Relaxed structures: Ba2SnO4

In Ba2SnO4, every Sn atom was replaced by Ge or Zr. Each began in the structure of Ba2SnO4, and the atoms and the lattice relaxed within its symmetry.

Ba2SnO4 (I4/mmm), relaxed in AM05 (VASP):
{"group": "I4/mmm", "cell": {"a": 4.164, "c": 13.184}, "sites": [["Ba", "4e", 0, 0, 0.3543], ["O", "4c", 0, 0.5, 0], ["O", "4e", 0, 0, 0.157], ["Sn", "2a", 0, 0, 0]]}

Ba2GeO4 (I4/mmm), relaxed in PBEsol (GPAW):
{"group": "I4/mmm", "cell": {"a": 3.988, "c": 12.985}, "sites": [["Ba", "4e", 0, 0, 0.3563], ["Ge", "2a", 0, 0, 0], ["O", "4c", 0, 0.5, 0], ["O", "4e", 0, 0, 0.1453]]}

Ba2GeO4 (I4/mmm), relaxed in AM05 (VASP):
{"group": "I4/mmm", "cell": {"a": 3.987, "c": 12.955}, "sites": [["Ba", "4e", 0, 0, 0.3569], ["Ge", "2a", 0, 0, 0], ["O", "4c", 0, 0.5, 0], ["O", "4e", 0, 0, 0.1447]]}

Ba2ZrO4 (I4/mmm), relaxed in AM05 (VASP):
{"group": "I4/mmm", "cell": {"a": 4.182, "c": 13.349}, "sites": [["Ba", "4e", 0, 0, 0.3531], ["O", "4c", 0, 0.5, 0], ["O", "4e", 0, 0, 0.1581], ["Zr", "2a", 0, 0, 0]]}

Ba2GeO4 (I4/mmm), held on the lattice of Ba2SnO4, relaxed in PBEsol (GPAW):
{"group": "I4/mmm", "cell": {"a": 4.151, "c": 13.235}, "sites": [["Ba", "4e", 0, 0, 0.3614], ["Ge", "2a", 0, 0, 0], ["O", "4c", 0, 0.5, 0], ["O", "4e", 0, 0, 0.1416]]}

Ba2GeO4 (I4/mmm), held on the lattice of Ba2SnO4, relaxed in AM05 (VASP):
{"group": "I4/mmm", "cell": {"a": 4.164, "c": 13.183}, "sites": [["Ba", "4e", 0, 0, 0.3625], ["Ge", "2a", 0, 0, 0], ["O", "4c", 0, 0.5, 0], ["O", "4e", 0, 0, 0.1407]]}
